Tetragonal Au2CdGeS4 from first principles

This crystal was derived from Ag2CdGeS4 (I-42m) by replacing Ag by Au.

Method
We optimised the atoms and lattice with plane-wave PBEsol in GPAW, keeping the symmetry. For comparison we relaxed it with the hybrid HSE06 (VASP) and the machine-learned potential PET-MAD-S 1.6.

Computing times, on virtual CPUs of a shared Intel Xeon server
Method | k-points | One run
PBEsol (GPAW) | 6×6×6 | 2.8 min on 2 CPUs
r2SCAN (VASP) | 6×6×6 | not given
B1WC (VASP) | 4×4×4 | not given
HSE06 (VASP) | 3×3×3 | not given
PET-MAD-S 1.6 | n/a | under 1 s on 1 CPU
One run is the wall time to compute the 8-atom cell from scratch, at fixed geometry with those k-points, plus any analysis of its bands, orbitals and charges, which differs between methods. Semilocal runs correct the energies, forces and stresses of HSE06 (VASP) for a coarse k-mesh, and a single run's time leaves them out.

A machine-learned potential finds that this structure, once disturbed, distorts and gains at least 51 meV per atom. The formation energy's elemental references include the S8 molecule. The HSE06 k-mesh is coarse, which can put its gap about 0.1 eV off.

Structure
The crystal is tetragonal (I-42m). Its primitive cell in extended XYZ format, in Å:
8
Lattice="-2.817 2.817 5.6119 2.817 -2.817 5.6119 2.817 2.817 -5.6119" pbc="T T T"
S 1.29 -1.29 4.26
S 1.527 1.527 1.352
S -1.29 1.29 4.26
S 1.29 1.29 6.964
Ge 0 0 5.612
Au 2.817 0 2.806
Au 0 2.817 2.806
Cd 0 0 0

Cd has 4 S at 2.55 Å; Ge has 4 S at 2.27 Å; Au has 4 S at 2.47 Å.

Properties
Band gap (eV): PBEsol gives 0.00, HSE06 gives 0.62
Formation energy (eV/atom): PBEsol gives −0.212, HSE06 gives −0.245, PET-MAD-S 1.6 gives −0.280
Volume per atom (Å³): PBEsol gives 22.27, HSE06 gives 22.66, PET-MAD-S 1.6 gives 22.51
Harmonic-mean electron mass (m_e): HSE06 gives 0.095
Harmonic-mean hole mass (m_e): HSE06 gives 0.23
Highest TO phonon at Γ (cm⁻¹): PBEsol gives 346, PET-MAD-S 1.6 gives 336

It has no band gap in PBEsol.

Stability
At 0 K, PBEsol finds it unstable, with imaginary vibration at the zone centre (down to 31i cm⁻¹).